Hf2PtS2Se4 (Cm)

Hf2PtS2Se4 was built from Sn2PtS2Se4 (Cm; itself made from SnSe2 by substitution) by replacing Sn by Hf.

VASP relaxed the cell in r2SCAN+D3(BJ), with PBE PAW potentials (S, Se, Hf_pv, Pt), a 450 eV cutoff, Gaussian smearing of 0.02 eV. That geometry also served for the hybrid HSE06+D3(BJ) (VASP). A copy was also relaxed with rev-vdW-DF2 (VASP).

Computing times, on virtual CPUs of a shared AMD EPYC server
Method | k-points | One run
r2SCAN+D3(BJ) (VASP) | 7×7×3 | 4.4 min on 2 CPUs
rev-vdW-DF2 (VASP) | 7×7×3 | 2.3 min on 4 CPUs
HSE06+D3(BJ) (VASP) | 4×4×2 | 6.2 min on 16 CPUs
One run is the wall time to compute the 9-atom cell from scratch, at fixed geometry with those k-points, plus any analysis of its bands, orbitals and charges, which differs between methods.

Spin-orbit coupling is left out of the properties listed below, though the crystal holds Pt. The formation energy's elemental references include the S8 molecule.

Property | r2SCAN+D3(BJ) | HSE06+D3(BJ) | rev-vdW-DF2
Band gap (eV) | 1.00 | 1.48 | 0.66
Formation energy (eV/atom) | −1.215 | n/a | −1.069
Volume per atom (Å³) | 23.20 | n/a | 22.96
Harmonic-mean electron mass (m_e) | 1.478 | n/a | 1.389

In r2SCAN+D3(BJ) the gap is indirect; the valence edge is mainly Se p; the conduction edge is mainly Pt d and Hf d.

At 0 K, the machine-learned potential MACE-MPA-0+D3(BJ) finds no imaginary vibration in a supercell of 18 atoms.

{"space_group": "Cm (No. 8)", "abc_angstrom": [13.804, 3.679, 8.612], "angles": [90, 107.27, 90], "sites": [["S", "2a", 0.1867, 0, 0.1415], ["S", "2a", 0.8072, 0, 0.843], ["Se", "2a", 0.4659, 0, 0.1965], ["Se", "2a", 0.5325, 0, 0.7977], ["Se", "2a", 0.8644, 0, 0.4933], ["Se", "2a", 0.1492, 0, 0.5421], ["Hf", "2a", 0.9906, 0, 0.9839], ["Hf", "2a", 0.6643, 0, 0.3252], ["Pt", "2a", 0.3391, 0, 0.6768]]}